Tetragonal LaRuBN from first principles

The starting structure is a calculated one, made by putting other elements into a structure from the Materials Project or the Crystallography Open Database and relaxing it with the learned potential PET-OMat.

How was it computed?
The geometry is from r2SCAN (our DFT code, 500 eV cutoff) under symmetry constraints. Values from PBEsol (our DFT code) follow a separate relaxation.

Computing times, on virtual CPUs of a shared AMD EPYC server
Method | k-points | One run
r2SCAN (our DFT code) | 10×10×5 | 65 s on 1 CPU
PBEsol (our DFT code) | 10×10×5 | 39 s on 1 CPU
r2SCAN+SOC (VASP) | 10×10×5 | not given
r2SCAN+rVV10 (our DFT code) | 10×10×5 | 37 s on 1 CPU
HSE06 (our DFT code) | 8×8×4 | 90 s on 4 CPUs
PBEsol+DMFT (w2dynamics) | 10×10×4 | not given
One run is the wall time to compute the 8-atom cell from scratch, at fixed geometry with those k-points, plus any analysis of its bands, orbitals and charges, which differs between methods. DMFT's k-points and times are for primitive cells, which can have fewer atoms, and one run covers its bands and all the iterations of its loop.

The resistivity is only the part that phonons cause in a perfect, ordered crystal, by the Boltzmann equation with harmonic phonons and no thermal expansion. In tests, half of 74 compounds measured 1.1 to 2 times r2SCAN's value, or 1.2 to 2.1 times PBEsol's, in part from their defects. A quarter measured more, carbides often several times as much, and a few about a third less than was computed. The mean over directions is the inverse of the mean conductivity, and is near a polycrystal's value.

Where are the atoms?
The crystal is tetragonal, P4/nmm (No. 129, origin choice 1), with a = 3.775 Å, c = 7.861 Å. Its sites are B 2c (0, 1/2, 0.159); N 2c (0, 1/2, 0.346); Ru 2a (0, 0, 0); La 2c (1/2, 0, 0.330).

What does the calculation predict?
Property | Method and value
Formation energy (eV/atom) | r2SCAN gives −1.027, PBEsol gives −0.968
Volume per atom (Å³) | r2SCAN gives 14.00, PBEsol gives 13.66
Resistivity from phonons at 300 K (mean over directions), in μΩ cm | r2SCAN gives 36.2, PBEsol gives 27.4
Bulk modulus (GPa) | PBEsol gives 186

It has no band gap in r2SCAN, and the states at the Fermi level are mainly Ru d. It has none in HSE06 either. With denser meshes of phonons and over the Fermi surface, r2SCAN gives a resistivity from phonons at 300 K (mean over directions) of 40.7 μΩ cm. The machine-learned potential MACE-MPA-0 disagrees on the bulk modulus, giving 119 GPa. Dynamical mean-field theory (PBEsol+DMFT in w2dynamics; U = 4.8 eV and J = 0.62 eV on Ru d; a static U of 6 eV on N p; no 4f states) describes the paramagnet at 600 K. Such results depend on U and J, and some true Mott insulators stay metals. The paramagnet is a Fermi liquid. It has a mass enhancement of 1.2 and no large unscreened d moment.

What is known of its stability?
At 0 K, r2SCAN finds no imaginary vibration in a supercell of 256 atoms.